Relaxed structures: Mo3ReS4Se4

Biaxial strain was applied to Mo3ReS4Se4 in the (0001) plane. Positive strain is tensile. The atoms and the rest of the lattice relaxed, so that the only stress is the imposed one.

Mo3ReS4Se4 (P3m1), -1% biaxial strain in the (0001) plane, relaxed in PBE+D3(BJ) (GPAW):
{"group": "P3m1", "cell": {"a": 3.167, "c": 24.843}, "sites": [["Mo", "1a", 0, 0, 0.12], ["Mo", "1c", "2/3", "1/3", 0.3806], ["Mo", "1c", "2/3", "1/3", 0.8698], ["Re", "1a", 0, 0, 0.6313], ["S", "1a", 0, 0, 0.443], ["S", "1a", 0, 0, 0.8075], ["S", "1c", "2/3", "1/3", 0.0577], ["S", "1c", "2/3", "1/3", 0.6917], ["Se", "1a", 0, 0, 0.311], ["Se", "1a", 0, 0, 0.9393], ["Se", "1c", "2/3", "1/3", 0.1895], ["Se", "1c", "2/3", "1/3", 0.5584]]}

Mo3ReS4Se4 (P3m1), +1% biaxial strain in the (0001) plane, relaxed in PBE+D3(BJ) (GPAW):
{"group": "P3m1", "cell": {"a": 3.231, "c": 24.557}, "sites": [["Mo", "1a", 0, 0, 0.1202], ["Mo", "1c", "2/3", "1/3", 0.3816], ["Mo", "1c", "2/3", "1/3", 0.8691], ["Re", "1a", 0, 0, 0.6304], ["S", "1a", 0, 0, 0.4439], ["S", "1a", 0, 0, 0.807], ["S", "1c", "2/3", "1/3", 0.0582], ["S", "1c", "2/3", "1/3", 0.69], ["Se", "1a", 0, 0, 0.3122], ["Se", "1a", 0, 0, 0.9385], ["Se", "1c", "2/3", "1/3", 0.1897], ["Se", "1c", "2/3", "1/3", 0.5592]]}

Mo3ReS4Se4 (P3m1), +2% biaxial strain in the (0001) plane, relaxed in PBE+D3(BJ) (GPAW):
{"group": "P3m1", "cell": {"a": 3.263, "c": 24.427}, "sites": [["Mo", "1a", 0, 0, 0.1204], ["Mo", "1c", "2/3", "1/3", 0.382], ["Mo", "1c", "2/3", "1/3", 0.8688], ["Re", "1a", 0, 0, 0.6299], ["S", "1a", 0, 0, 0.4442], ["S", "1a", 0, 0, 0.8068], ["S", "1c", "2/3", "1/3", 0.0584], ["S", "1c", "2/3", "1/3", 0.6892], ["Se", "1a", 0, 0, 0.3127], ["Se", "1a", 0, 0, 0.9381], ["Se", "1c", "2/3", "1/3", 0.1897], ["Se", "1c", "2/3", "1/3", 0.5599]]}

Mo3ReS4Se4 (P3m1), +2% biaxial strain in the (0001) plane, other dimensions held, relaxed in PBE+D3(BJ) (GPAW):
{"group": "P3m1", "cell": {"a": 3.263, "c": 24.7}, "sites": [["Mo", "1a", 0, 0, 0.1205], ["Mo", "1c", "2/3", "1/3", 0.3821], ["Mo", "1c", "2/3", "1/3", 0.8688], ["Re", "1a", 0, 0, 0.6297], ["S", "1a", 0, 0, 0.4437], ["S", "1a", 0, 0, 0.8074], ["S", "1c", "2/3", "1/3", 0.0592], ["S", "1c", "2/3", "1/3", 0.6884], ["Se", "1a", 0, 0, 0.3135], ["Se", "1a", 0, 0, 0.9374], ["Se", "1c", "2/3", "1/3", 0.1891], ["Se", "1c", "2/3", "1/3", 0.5603]]}
